Relaxed structures: MnAl

Films of MnAl with (100) faces were cut to different thicknesses. Each has the bulk's composition, and bare surfaces. Indices refer to the conventional cell of the ordered crystal (Pmma). The in-plane lattice was held at the bulk's, and all atoms relaxed.

MnAl (Pmma), spin-polarized, relaxed in PBEsol:
{"group": "Pmma", "cell": {"a": 12.801, "b": 2.731, "c": 4.376}, "sites": [["Al", "2f", 0.25, 0.5, 0.5853], ["Al", "4j", 0.0835, 0.5, 0.1918], ["Mn", "2e", 0.25, 0, 0.0764], ["Mn", "4i", 0.0831, 0, 0.6911]]}

MnAl (Pmma), spin-polarized, relaxed in r2SCAN:
{"group": "Pmma", "cell": {"a": 13.088, "b": 2.726, "c": 4.545}, "sites": [["Al", "2f", 0.25, 0.5, 0.5503], ["Al", "4j", 0.0848, 0.5, 0.1806], ["Mn", "2e", 0.25, 0, 0.0399], ["Mn", "4i", 0.0812, 0, 0.6795]]}

The (100) surface of MnAl (Pmma), 8.5 Å film, spin-polarized, relaxed in PBEsol:
8
Lattice="2.7313 0 0 0 4.3761 0 0 0 19.4003" pbc="T T F"
Al 1.366 2.489 6.366
Mn 0 0.3 6.603
Mn 0 3.051 8.587
Al 1.366 0.885 8.677
Al 1.366 3.492 10.723
Mn 0 1.325 10.813
Mn 0 4.076 12.797
Al 1.366 1.887 13.034

The (100) surface of MnAl (Pmma), 8.5 Å film, spin-polarized, relaxed in r2SCAN (doubtful):
8
Lattice="2.7252 0 0 0 4.5454 0 0 0 19.4003" pbc="T T F"
Al 1.363 2.426 6.34
Mn 0 0.14 6.375
Al 1.363 0.84 8.592
Mn 0 3.108 8.644
Mn 0 1.437 10.756
Al 1.363 3.706 10.808
Mn 0 4.405 13.025
Al 1.363 2.119 13.06

The (100) surface of MnAl (Pmma), 14.9 Å film, spin-polarized, relaxed in PBEsol:
14
Lattice="2.7313 0 0 0 4.3761 0 0 0 25.8006" pbc="T T F"
Al 1.366 2.498 6.379
Mn 0 0.309 6.586
Mn 0 3.052 8.607
Al 1.366 0.879 8.662
Mn 0 1.358 10.775
Al 1.366 3.54 10.761
Al 1.366 1.827 12.9
Mn 0 4.051 12.9
Mn 0 1.358 15.025
Al 1.366 3.54 15.04
Al 1.366 0.879 17.139
Mn 0 3.052 17.193
Mn 0 0.309 19.214
Al 1.366 2.498 19.422

The (100) surface of MnAl (Pmma), 14.9 Å film, spin-polarized, relaxed in r2SCAN (doubtful):
14
Lattice="2.7252 0 0 0 4.5454 0 0 0 25.8006" pbc="T T F"
Mn 0 0.188 6.277
Al 1.363 2.473 6.25
Al 1.363 0.879 8.508
Mn 0 3.145 8.566
Mn 0 1.48 10.689
Al 1.363 3.752 10.734
Al 1.363 2.065 12.9
Mn 0 4.383 12.9
Mn 0 1.48 15.112
Al 1.363 3.752 15.066
Mn 0 3.145 17.235
Al 1.363 0.879 17.293
Mn 0 0.188 19.523
Al 1.363 2.473 19.55

The (100) surface of MnAl (Pmma), 21.3 Å film, spin-polarized, relaxed in PBEsol:
20
Lattice="2.7313 0 0 0 4.3761 0 0 0 32.2009" pbc="T T F"
Al 1.366 2.489 6.381
Mn 0 0.299 6.587
Mn 0 3.044 8.609
Al 1.366 0.872 8.662
Mn 0 1.359 10.774
Al 1.366 3.538 10.763
Al 1.366 1.816 12.9
Mn 0 4.042 12.902
Mn 0 1.347 15.035
Al 1.366 3.533 15.033
Al 1.366 0.843 17.168
Mn 0 3.029 17.166
Mn 0 0.334 19.299
Al 1.366 2.56 19.301
Al 1.366 0.838 21.437
Mn 0 3.017 21.427
Al 1.366 3.504 23.539
Mn 0 1.332 23.592
Mn 0 4.077 25.613
Al 1.366 1.887 25.82

The (100) surface of MnAl (Pmma), 21.3 Å film, spin-polarized, relaxed in r2SCAN (doubtful):
20
Lattice="2.7252 0 0 0 4.5454 0 0 0 32.2009" pbc="T T F"
Mn 0 0.148 6.215
Al 1.363 2.433 6.182
Al 1.363 0.842 8.44
Mn 0 3.108 8.497
Mn 0 1.449 10.617
Al 1.363 3.721 10.662
Al 1.363 2.037 12.827
Mn 0 4.356 12.823
Mn 0 1.456 15.037
Al 1.363 3.724 14.988
Al 1.363 0.822 17.212
Mn 0 3.089 17.163
Mn 0 0.189 19.378
Al 1.363 2.508 19.374
Al 1.363 0.824 21.539
Mn 0 3.096 21.583
Mn 0 1.438 23.704
Al 1.363 3.703 23.761
Al 1.363 2.112 26.018
Mn 0 4.397 25.986
